Relaxed structures: VRu

The amount of Lu in VRu was varied, by putting it in place of one V atom in cells of 32, 16 and 8 atoms. In each cell the atoms and the lattice relaxed.

Lu substituting for V in VRu (Pm-3m), 6.25% Lu, relaxed in PBEsol (VASP):
{"group": "Fm-3m", "cell": {"a": 11.969}, "sites": [["Lu", "4a", 0, 0, 0], ["Ru", "32f", 0.1231, 0.1231, 0.3769], ["Ru", "32f", 0.1308, 0.1308, 0.1308], ["V", "4b", 0, 0, 0.5], ["V", "8c", 0.25, 0.25, 0.25], ["V", "24d", 0, 0.25, 0.25], ["V", "24e", 0, 0, 0.2517]]}

Lu substituting for V in VRu (Pm-3m), 6.25% Lu, relaxed in LDA (our DFT code):
{"group": "Fm-3m", "cell": {"a": 11.874}, "sites": [["Lu", "4a", 0, 0, 0], ["Ru", "32f", 0.1229, 0.1229, 0.3771], ["Ru", "32f", 0.1307, 0.1307, 0.1307], ["V", "4b", 0, 0, 0.5], ["V", "8c", 0.25, 0.25, 0.25], ["V", "24d", 0, 0.25, 0.25], ["V", "24e", 0, 0, 0.2512]]}

Lu substituting for V in VRu (Pm-3m), 6.25% Lu, relaxed in r2SCAN (our DFT code):
{"group": "Fm-3m", "cell": {"a": 12.033}, "sites": [["Lu", "4a", 0, 0, 0], ["Ru", "32f", 0.1231, 0.1231, 0.3769], ["Ru", "32f", 0.1309, 0.1309, 0.1309], ["V", "4b", 0, 0, 0.5], ["V", "8c", 0.25, 0.25, 0.25], ["V", "24d", 0, 0.25, 0.25], ["V", "24e", 0, 0, 0.2522]]}

Lu substituting for V in VRu (Pm-3m), 6.25% Lu, relaxed in HSE06 (our DFT code):
{"group": "Fm-3m", "cell": {"a": 11.99}, "sites": [["Lu", "4a", 0, 0, 0], ["Ru", "32f", 0.1215, 0.1215, 0.3785], ["Ru", "32f", 0.1328, 0.1328, 0.1328], ["V", "4b", 0, 0, 0.5], ["V", "8c", 0.25, 0.25, 0.25], ["V", "24d", 0, 0.25, 0.25], ["V", "24e", 0, 0, 0.2489]]}

Lu substituting for V in VRu (Pm-3m), 12.5% Lu, spin-polarized, relaxed in PBEsol (VASP):
{"group": "Pm-3m", "cell": {"a": 6.03}, "sites": [["Lu", "1a", 0, 0, 0], ["Ru", "8g", 0.2596, 0.2596, 0.2596], ["V", "1b", 0.5, 0.5, 0.5], ["V", "3c", 0, 0.5, 0.5], ["V", "3d", 0, 0, 0.5]]}

Lu substituting for V in VRu (Pm-3m), 12.5% Lu, spin-polarized, relaxed in LDA (our DFT code) (doubtful):
{"group": "Pm-3m", "cell": {"a": 5.976}, "sites": [["Lu", "1a", 0, 0, 0], ["Ru", "8g", 0.2587, 0.2587, 0.2587], ["V", "1b", 0.5, 0.5, 0.5], ["V", "3c", 0, 0.5, 0.5], ["V", "3d", 0, 0, 0.5]]}

Lu substituting for V in VRu (Pm-3m), 12.5% Lu, spin-polarized, relaxed in r2SCAN (our DFT code) (doubtful):
{"group": "Pm-3m", "cell": {"a": 6.078}, "sites": [["Lu", "1a", 0, 0, 0], ["Ru", "8g", 0.2608, 0.2608, 0.2608], ["V", "1b", 0.5, 0.5, 0.5], ["V", "3c", 0, 0.5, 0.5], ["V", "3d", 0, 0, 0.5]]}

Lu substituting for V in VRu (Pm-3m), 25% Lu, spin-polarized, relaxed in PBEsol (VASP):
{"group": "Im-3m", "cell": {"a": 6.1}, "sites": [["Lu", "2a", 0, 0, 0], ["Ru", "8c", 0.25, 0.25, 0.25], ["V", "6b", 0, 0, 0.5]]}

Lu substituting for V in VRu (Pm-3m), 25% Lu, spin-polarized, relaxed in LDA (our DFT code):
{"group": "Im-3m", "cell": {"a": 6.046}, "sites": [["Lu", "2a", 0, 0, 0], ["Ru", "8c", 0.25, 0.25, 0.25], ["V", "6b", 0, 0, 0.5]]}

Lu substituting for V in VRu (Pm-3m), 25% Lu, spin-polarized, relaxed in r2SCAN (our DFT code) (doubtful):
{"group": "Im-3m", "cell": {"a": 6.149}, "sites": [["Lu", "2a", 0, 0, 0], ["Ru", "8c", 0.25, 0.25, 0.25], ["V", "6b", 0, 0, 0.5]]}

Lu substituting for V in VRu (Pm-3m), 25% Lu, spin-polarized, relaxed in HSE06 (our DFT code) (doubtful):
{"group": "Im-3m", "cell": {"a": 6.176}, "sites": [["Lu", "2a", 0, 0, 0], ["Ru", "8c", 0.25, 0.25, 0.25], ["V", "6b", 0, 0, 0.5]]}
